Relaxed structures: Fe4PdNi7

One point defect at a time was put into Fe4PdNi7: Ni-on-Fe antisite (next to 3 Fe, 8 Ni and 1 Pd); Pd-on-Fe antisite (next to 3 Fe, 8 Ni and 1 Pd). The perfect cell has 24 atoms. Its lattice was held, and the atoms relaxed.

A neutral Ni-on-Fe antisite (next to 3 Fe, 8 Ni and 1 Pd) in Fe4PdNi7 (P-1), 24-atom cell, spin-polarized, relaxed in r2SCAN:
24
Lattice="4.3964 5.0306 0.0495 4.4205 -5.0438 0.0417 -2.2893 1.2734 -6.1952" pbc="T T T"
Ni -0.094 2.515 -6.163
Pd 2.131 -1.261 -6.142
Ni 2.103 1.255 -6.148
Ni 4.323 2.491 -6.104
Ni 2.909 -2.529 -4.051
Ni 0.641 -1.227 -4.053
Ni 2.869 0.016 -4.06
Fe 0.579 1.271 -4.142
Fe 5.106 1.271 -4.086
Fe 2.844 2.501 -4.071
Ni 5.058 -1.229 -4.02
Ni 2.845 5.031 -4.025
Ni 3.665 -3.828 -2.051
Fe 3.648 -1.314 -2.064
Ni 3.663 1.225 -2.055
Ni 1.474 2.539 -2.089
Fe 5.861 0.02 -1.956
Fe 1.486 0.061 -2.029
Ni 5.874 2.522 -2.045
Fe 3.668 3.758 -2.024
Ni 2.215 -1.227 -0.001
Ni 0.014 -0.002 -0.022
Pd 4.416 2.504 0.046
Ni 6.624 -1.233 0.06

A neutral Ni-on-Fe antisite (next to 3 Fe, 8 Ni and 1 Pd) in Fe4PdNi7 (P-1), 24-atom cell, spin-polarized, relaxed in PBEsol:
24
Lattice="4.3304 5.0133 0.001 4.3357 -5.0104 0.0046 -2.1884 1.2699 -6.1268" pbc="T T T"
Pd 2.146 -1.24 -6.117
Ni 2.142 1.266 -6.117
Ni -0.026 2.497 -6.116
Ni 4.314 2.486 -6.11
Fe 0.649 1.267 -4.106
Fe 5.061 1.271 -4.101
Fe 2.876 2.504 -4.057
Ni 2.893 -2.509 -4.045
Ni 0.671 -1.221 -4.034
Ni 5.023 -1.22 -4.034
Ni 2.867 0.032 -4.044
Ni 2.855 5.028 -4.038
Ni 3.612 -3.796 -2.072
Fe 3.597 -1.279 -2.082
Ni 3.612 1.228 -2.073
Ni 1.461 2.522 -2.09
Ni 5.79 2.524 -2.09
Fe 3.6 3.761 -2.058
Fe 1.462 0.044 -2.027
Fe 5.769 0.032 -2.01
Ni 2.174 -1.211 -0.014
Ni 6.502 -1.214 0.002
Ni 0.007 -0.003 -0.025
Pd 4.341 2.503 0

A neutral Pd-on-Fe antisite (next to 3 Fe, 8 Ni and 1 Pd) in Fe4PdNi7 (P-1), 24-atom cell, spin-polarized, relaxed in r2SCAN:
24
Lattice="4.3964 5.0306 0.0495 4.4205 -5.0438 0.0417 -2.2893 1.2734 -6.1952" pbc="T T T"
Ni 4.322 2.49 -6.099
Pd 2.119 3.779 -6.136
Pd 2.905 -2.538 -4.058
Ni 0.62 -1.229 -4.053
Ni 2.873 0.054 -4.067
Fe 0.637 1.234 -4.148
Fe 5.068 1.238 -4.085
Fe 2.85 2.507 -4.072
Ni 5.096 -1.216 -4.008
Ni 2.855 4.984 -4.014
Ni 3.662 1.239 -2.055
Ni 1.473 2.535 -2.098
Ni 3.68 -3.861 -2.026
Fe 3.666 -1.265 -2.035
Fe 5.871 0.026 -1.954
Fe 1.488 0.052 -2.03
Ni 5.847 2.528 -1.992
Fe 3.66 3.748 -2.017
Pd 4.396 -2.505 0.012
Ni 2.201 -1.215 0.008
Ni 4.398 0.001 0.04
Ni 2.206 1.247 -0.017
Ni 4.39 5.019 -0.004
Ni 6.614 -1.239 0.054

A neutral Pd-on-Fe antisite (next to 3 Fe, 8 Ni and 1 Pd) in Fe4PdNi7 (P-1), 24-atom cell, spin-polarized, relaxed in PBEsol:
24
Lattice="4.3304 5.0133 0.001 4.3357 -5.0104 0.0046 -2.1884 1.2699 -6.1268" pbc="T T T"
Ni 2.147 1.28 -6.122
Ni 4.313 2.485 -6.105
Pd 2.148 3.774 -6.118
Pd 2.894 -2.515 -4.052
Ni 2.871 0.057 -4.053
Fe 0.708 1.233 -4.108
Fe 5.019 1.244 -4.101
Fe 2.877 2.509 -4.059
Ni 0.648 -1.219 -4.034
Ni 5.062 -1.202 -4.025
Ni 2.86 4.987 -4.027
Fe 3.61 -1.228 -2.05
Ni 3.61 1.239 -2.076
Ni 1.46 2.52 -2.097
Fe 3.593 3.75 -2.053
Ni 3.627 -3.828 -2.045
Fe 1.463 0.036 -2.028
Fe 5.776 0.037 -2.007
Ni 5.766 2.527 -2.046
Ni 4.32 4.999 -0.053
Pd 4.313 -2.485 -0.03
Ni 2.163 -1.199 -0.004
Ni 6.495 -1.219 -0.003
Ni 2.174 1.233 -0.033
